Relaxed structures: Zr2IrCo

Shear strain was applied to Zr2IrCo between [110] and [001]. The strain is the decrease of the right angle between them, in hundredths of a radian. Only the atoms relaxed in the strained cells.

Zr2IrCo (R-3m), +0.75% shear strain between [110] and [001], spin-polarized, relaxed in PBEsol:
{"group": "C2/m", "cell": {"a": 7.858, "b": 4.549, "c": 4.552, "beta": 125.02}, "sites": [["Co", "2a", 0, 0, 0], ["Ir", "2d", 0, 0.5, 0.5], ["Zr", "4i", 0.2499, 0, 0.7504]]}

Zr2IrCo (R-3m), +1.5% shear strain between [110] and [001], spin-polarized, relaxed in PBEsol:
{"group": "C2/m", "cell": {"a": 7.83, "b": 4.549, "c": 4.552, "beta": 124.74}, "sites": [["Co", "2a", 0, 0, 0], ["Ir", "2d", 0, 0.5, 0.5], ["Zr", "4i", 0.2499, 0, 0.7507]]}

Zr2IrCo (R-3m), +2.25% shear strain between [110] and [001], spin-polarized, relaxed in PBEsol:
{"group": "C2/m", "cell": {"a": 7.803, "b": 4.549, "c": 4.552, "beta": 124.45}, "sites": [["Co", "2a", 0, 0, 0], ["Ir", "2d", 0, 0.5, 0.5], ["Zr", "4i", 0.2498, 0, 0.7509]]}
